Relaxed structures: TeO3

In a sheet of TeO3, one O atom in 24 was replaced by N or Cl. All runs used one cell of 32 atoms, in which the atoms and the in-plane lattice relaxed.

A sheet of TeO3, relaxed in r2SCAN:
32
Lattice="-5.1644 8.9602 0 -5.1776 -8.9526 0 0 0 15.2354" pbc="T T F"
O -5.847 -6.713 6.534
O -2.9 -5.015 6.534
O -5.485 -3.936 6.534
O -8.429 -2.233 6.534
O -3.258 -2.237 6.534
O -5.482 -0.535 6.534
O -0.311 -0.538 6.534
O -8.067 0.545 6.534
O -2.896 0.541 6.534
O -5.84 2.243 6.534
O -2.894 3.942 6.534
O -5.478 5.021 6.534
Te -6.468 -5.22 7.618
Te -3.881 -3.729 7.618
Te -9.05 -0.74 7.618
Te -3.879 -0.744 7.618
Te -1.292 0.747 7.618
Te -6.463 0.751 7.618
Te -6.461 3.737 7.618
Te -3.874 5.227 7.618
O -4.866 -8.414 8.701
O -4.864 -5.013 8.701
O -7.448 -3.934 8.701
O -2.277 -3.938 8.701
O -4.502 -2.236 8.701
O -7.446 -0.533 8.701
O -2.275 -0.537 8.701
O -4.86 0.542 8.701
O -7.084 2.244 8.701
O -1.913 2.241 8.701
O -4.857 3.943 8.701
O -4.495 6.721 8.701

A sheet of TeO3, relaxed in PBEsol:
32
Lattice="-5.1837 8.9937 0 -5.1969 -8.986 0 0 0 15.2354" pbc="T T F"
O -5.871 -6.738 6.519
O -2.91 -5.031 6.519
O -5.504 -3.952 6.519
O -8.463 -2.241 6.519
O -3.272 -2.245 6.519
O -5.502 -0.535 6.519
O -0.311 -0.538 6.519
O -8.096 0.545 6.519
O -2.906 0.541 6.519
O -5.864 2.252 6.519
O -2.903 3.958 6.519
O -5.498 5.038 6.519
Te -6.492 -5.239 7.618
Te -3.895 -3.743 7.618
Te -9.084 -0.742 7.618
Te -3.893 -0.746 7.618
Te -6.487 0.754 7.618
Te -1.297 0.75 7.618
Te -6.485 3.751 7.618
Te -3.889 5.247 7.618
O -4.886 -8.448 8.717
O -4.883 -5.03 8.717
O -7.477 -3.951 8.717
O -2.287 -3.955 8.717
O -4.516 -2.244 8.717
O -7.475 -0.533 8.717
O -2.285 -0.537 8.717
O -4.879 0.542 8.717
O -1.918 2.249 8.717
O -7.108 2.253 8.717
O -4.876 3.96 8.717
O -4.51 6.746 8.717

A sheet of TeO3, relaxed in r2SCAN+D3(BJ):
32
Lattice="-5.1565 8.9465 0 -5.1697 -8.9389 0 0 0 15.2354" pbc="T T F"
O -5.835 -6.703 6.534
O -2.897 -5.009 6.534
O -5.478 -3.927 6.534
O -8.413 -2.229 6.534
O -3.25 -2.233 6.534
O -5.475 -0.536 6.534
O -0.312 -0.54 6.534
O -8.056 0.546 6.534
O -2.893 0.542 6.534
O -5.828 2.24 6.534
O -2.891 3.933 6.534
O -5.471 5.016 6.534
Te -6.458 -5.212 7.618
Te -3.875 -3.723 7.618
Te -9.036 -0.739 7.618
Te -3.873 -0.742 7.618
Te -6.453 0.75 7.618
Te -1.29 0.746 7.618
Te -6.451 3.731 7.618
Te -3.868 5.219 7.618
O -4.857 -8.399 8.701
O -4.855 -5.008 8.701
O -7.436 -3.926 8.701
O -2.273 -3.93 8.701
O -4.498 -2.232 8.701
O -7.433 -0.535 8.701
O -2.27 -0.538 8.701
O -4.851 0.544 8.701
O -7.076 2.241 8.701
O -1.913 2.237 8.701
O -4.848 3.935 8.701
O -4.491 6.71 8.701

A sheet of TeO3, relaxed in HSEsol:
32
Lattice="-5.1191 8.8817 0 -5.1322 -8.8742 0 0 0 15.2354" pbc="T T F"
O -5.798 -6.654 6.551
O -2.874 -4.969 6.551
O -5.436 -3.903 6.551
O -8.358 -2.213 6.551
O -3.232 -2.217 6.551
O -5.433 -0.528 6.551
O -0.307 -0.532 6.551
O -7.995 0.538 6.551
O -2.869 0.534 6.551
O -5.791 2.224 6.551
O -2.867 3.909 6.551
O -5.429 4.975 6.551
Te -6.411 -5.174 7.618
Te -3.847 -3.696 7.618
Te -8.971 -0.733 7.618
Te -3.845 -0.737 7.618
Te -6.407 0.745 7.618
Te -1.281 0.741 7.618
Te -6.404 3.704 7.618
Te -3.84 5.182 7.618
O -4.825 -8.343 8.685
O -4.822 -4.967 8.685
O -7.384 -3.902 8.685
O -2.259 -3.906 8.685
O -4.46 -2.216 8.685
O -7.382 -0.526 8.685
O -2.256 -0.53 8.685
O -4.818 0.535 8.685
O -7.019 2.225 8.685
O -1.894 2.221 8.685
O -4.816 3.911 8.685
O -4.453 6.662 8.685

N substituting for O in a sheet of TeO3, 1 in 24, spin-polarized, relaxed in r2SCAN:
32
Lattice="-5.1956 8.9779 0 -5.1773 -8.952 0 0 0 15.2354" pbc="T T F"
N -2.929 -5.064 6.37
O -5.867 -6.685 6.534
O -8.452 -2.212 6.54
O -3.264 -2.227 6.53
O -0.299 -0.517 6.527
O -2.897 0.549 6.54
O -8.064 0.559 6.534
O -5.497 5.038 6.53
O -5.561 -3.879 6.575
O -5.482 -0.545 6.551
O -5.784 2.223 6.575
O -2.934 3.955 6.551
Te -6.505 -5.201 7.629
Te -3.902 -3.724 7.612
Te -9.07 -0.71 7.615
Te -3.872 -0.739 7.627
Te -6.459 0.746 7.629
Te -1.288 0.762 7.615
Te -6.477 3.739 7.612
Te -3.905 5.253 7.627
O -4.855 -8.394 8.692
O -4.876 -5.03 8.687
O -2.288 -3.955 8.694
O -7.491 -3.928 8.726
O -4.489 -2.236 8.712
O -7.467 -0.525 8.705
O -2.261 -0.532 8.699
O -4.864 0.527 8.726
O -7.124 2.243 8.687
O -1.927 2.243 8.705
O -4.895 3.972 8.712
O -4.53 6.753 8.699

N substituting for O in a sheet of TeO3, 1 in 24, spin-polarized, relaxed in PBEsol:
32
Lattice="-5.2132 9.01 0 -5.1963 -8.985 0 0 0 15.2354" pbc="T T F"
N -2.944 -5.09 6.373
O -5.89 -6.71 6.517
O -8.485 -2.221 6.522
O -3.276 -2.237 6.516
O -5.5 -0.545 6.533
O -0.298 -0.516 6.509
O -2.906 0.548 6.522
O -8.092 0.559 6.517
O -2.942 3.971 6.533
O -5.518 5.055 6.516
O -5.578 -3.895 6.56
O -5.807 2.233 6.56
Te -6.527 -5.219 7.626
Te -3.913 -3.738 7.616
Te -9.102 -0.714 7.613
Te -3.886 -0.742 7.625
Te -6.482 0.75 7.626
Te -1.292 0.765 7.613
Te -6.501 3.754 7.616
Te -3.918 5.272 7.625
O -4.874 -8.427 8.707
O -4.895 -5.049 8.704
O -2.296 -3.97 8.719
O -7.518 -3.944 8.739
O -4.504 -2.243 8.727
O -7.494 -0.527 8.718
O -2.27 -0.532 8.713
O -4.882 0.526 8.739
O -7.148 2.249 8.704
O -1.932 2.252 8.718
O -4.911 3.987 8.727
O -4.542 6.777 8.713

N substituting for O in a sheet of TeO3, 1 in 24, spin-polarized, relaxed in r2SCAN+D3(BJ):
32
Lattice="-5.1875 8.9637 0 -5.1691 -8.9378 0 0 0 15.2354" pbc="T T F"
N -2.927 -5.061 6.372
O -5.855 -6.674 6.534
O -8.437 -2.208 6.54
O -3.256 -2.224 6.531
O -0.299 -0.517 6.526
O -2.894 0.55 6.54
O -8.052 0.56 6.534
O -5.491 5.033 6.531
O -5.554 -3.87 6.575
O -5.474 -0.546 6.552
O -5.772 2.22 6.575
O -2.931 3.946 6.552
Te -6.495 -5.192 7.629
Te -3.896 -3.718 7.613
Te -9.056 -0.709 7.614
Te -3.865 -0.738 7.627
Te -6.448 0.745 7.629
Te -1.286 0.761 7.614
Te -6.467 3.732 7.613
Te -3.9 5.245 7.627
O -4.845 -8.378 8.691
O -4.868 -5.025 8.687
O -7.478 -3.919 8.726
O -2.283 -3.947 8.695
O -4.484 -2.232 8.712
O -7.454 -0.527 8.705
O -2.255 -0.534 8.699
O -4.855 0.528 8.726
O -7.115 2.239 8.687
O -1.927 2.24 8.705
O -4.886 3.964 8.712
O -4.526 6.743 8.699

N substituting for O in a sheet of TeO3, 1 in 24, spin-polarized, relaxed in HSEsol:
32
Lattice="-5.1487 8.8982 0 -5.1317 -8.8732 0 0 0 15.2354" pbc="T T F"
N -2.902 -5.017 6.388
O -3.237 -2.208 6.547
O -0.295 -0.509 6.543
O -5.448 4.991 6.547
O -5.818 -6.627 6.55
O -5.508 -3.848 6.589
O -8.38 -2.193 6.556
O -5.432 -0.537 6.567
O -2.87 0.541 6.556
O -7.991 0.551 6.55
O -5.737 2.204 6.589
O -2.905 3.922 6.567
Te -6.447 -5.155 7.629
Te -3.868 -3.691 7.612
Te -8.989 -0.705 7.615
Te -3.838 -0.733 7.627
Te -6.402 0.739 7.629
Te -1.276 0.755 7.615
Te -6.419 3.705 7.612
Te -3.87 5.206 7.627
O -4.813 -8.323 8.677
O -4.835 -4.982 8.671
O -7.425 -3.896 8.709
O -2.27 -3.925 8.677
O -4.446 -2.216 8.696
O -7.402 -0.518 8.689
O -2.242 -0.525 8.684
O -4.822 0.519 8.709
O -7.056 2.223 8.671
O -1.906 2.224 8.689
O -4.852 3.939 8.696
O -4.486 6.693 8.684

Cl substituting for O in a sheet of TeO3, 1 in 24, spin-polarized, relaxed in r2SCAN:
32
Lattice="-5.302 9.1009 0 -5.2305 -9.0441 0 0 0 15.2354" pbc="T T F"
Cl -3.045 -5.266 5.829
O -3.371 -2.186 6.528
O -0.285 -0.493 6.55
O -5.515 5.089 6.528
O -5.963 -6.735 6.567
O -5.725 -3.901 6.584
O -8.572 -2.182 6.57
O -5.554 -0.542 6.597
O -8.166 0.573 6.567
O -2.919 0.583 6.57
O -5.828 2.193 6.584
O -3.002 4.017 6.597
Te -4.062 -3.682 7.605
Te -9.211 -0.674 7.643
Te -1.292 0.781 7.643
Te -6.468 3.744 7.605
Te -6.63 -5.257 7.668
Te -3.915 -0.691 7.657
Te -6.552 0.732 7.668
Te -3.948 5.363 7.657
O -2.365 -4.089 8.489
O -4.901 -8.474 8.715
O -4.989 -5.03 8.696
O -7.601 -0.506 8.745
O -2.283 -0.516 8.717
O -7.174 2.268 8.696
O -1.95 2.26 8.745
O -4.611 6.864 8.717
O -7.6 -3.953 8.763
O -4.523 -2.206 8.753
O -4.937 0.542 8.763
O -4.958 4.08 8.753

Cl substituting for O in a sheet of TeO3, 1 in 24, spin-polarized, relaxed in PBEsol:
32
Lattice="-5.32 9.1346 0 -5.2507 -9.079 0 0 0 15.2354" pbc="T T F"
Cl -3.053 -5.278 5.853
O -5.985 -6.762 6.549
O -8.61 -2.192 6.549
O -3.387 -2.202 6.517
O -0.285 -0.493 6.531
O -8.196 0.575 6.549
O -2.926 0.579 6.549
O -5.54 5.1 6.517
O -5.735 -3.923 6.567
O -5.571 -0.54 6.576
O -5.861 2.207 6.567
O -3.01 4.037 6.576
Te -4.077 -3.697 7.615
Te -9.245 -0.678 7.639
Te -1.297 0.783 7.639
Te -6.491 3.757 7.615
Te -6.654 -5.278 7.664
Te -3.929 -0.694 7.654
Te -6.577 0.735 7.664
Te -3.962 5.383 7.654
O -2.376 -4.108 8.514
O -4.921 -8.509 8.728
O -5.01 -5.049 8.713
O -2.293 -0.515 8.73
O -7.197 2.274 8.713
O -4.623 6.89 8.73
O -7.628 -3.97 8.772
O -4.54 -2.21 8.77
O -7.63 -0.509 8.755
O -4.957 0.543 8.772
O -1.955 2.267 8.755
O -4.971 4.097 8.77

Cl substituting for O in a sheet of TeO3, 1 in 24, spin-polarized, relaxed in r2SCAN+D3(BJ):
32
Lattice="-5.2906 9.0843 0 -5.2219 -9.0292 0 0 0 15.2354" pbc="T T F"
Cl -3.046 -5.266 5.829
O -3.358 -2.184 6.529
O -0.285 -0.493 6.548
O -5.509 5.084 6.529
O -5.951 -6.723 6.565
O -5.717 -3.892 6.586
O -8.553 -2.18 6.57
O -5.543 -0.545 6.597
O -8.15 0.574 6.565
O -2.914 0.583 6.57
O -5.813 2.188 6.586
O -2.999 4.008 6.597
Te -4.051 -3.679 7.606
Te -9.193 -0.673 7.641
Te -1.289 0.78 7.641
Te -6.459 3.738 7.606
Te -6.619 -5.247 7.668
Te -3.906 -0.692 7.656
Te -6.538 0.73 7.668
Te -3.943 5.354 7.656
O -2.358 -4.077 8.499
O -4.89 -8.455 8.713
O -4.98 -5.026 8.696
O -7.585 -0.509 8.744
O -2.275 -0.518 8.716
O -7.163 2.262 8.696
O -1.949 2.256 8.744
O -4.605 6.854 8.716
O -7.587 -3.944 8.763
O -4.516 -2.204 8.752
O -4.925 0.541 8.763
O -4.949 4.071 8.752

Cl substituting for O in a sheet of TeO3, 1 in 24, spin-polarized, relaxed in HSEsol:
32
Lattice="-5.2706 9.0347 0 -5.1889 -8.9721 0 0 0 15.2354" pbc="T T F"
Cl -3.016 -5.215 5.906
O -3.364 -2.169 6.549
O -5.473 5.038 6.549
O -5.916 -6.682 6.582
O -5.666 -3.879 6.598
O -8.516 -2.159 6.579
O -5.516 -0.523 6.605
O -0.283 -0.489 6.562
O -8.112 0.574 6.582
O -2.895 0.576 6.579
O -5.807 2.189 6.598
O -2.973 3.992 6.605
Te -4.042 -3.642 7.622
Te -9.15 -0.665 7.638
Te -1.284 0.772 7.638
Te -6.412 3.715 7.622
Te -6.579 -5.218 7.666
Te -3.893 -0.675 7.651
Te -6.512 0.73 7.666
Te -3.915 5.324 7.651
O -2.355 -4.072 8.46
O -4.867 -8.415 8.696
O -4.962 -4.984 8.687
O -7.538 -3.917 8.737
O -4.502 -2.167 8.741
O -7.553 -0.499 8.723
O -2.275 -0.508 8.694
O -4.906 0.548 8.737
O -7.116 2.249 8.687
O -1.936 2.24 8.723
O -4.903 4.052 8.741
O -4.576 6.81 8.694
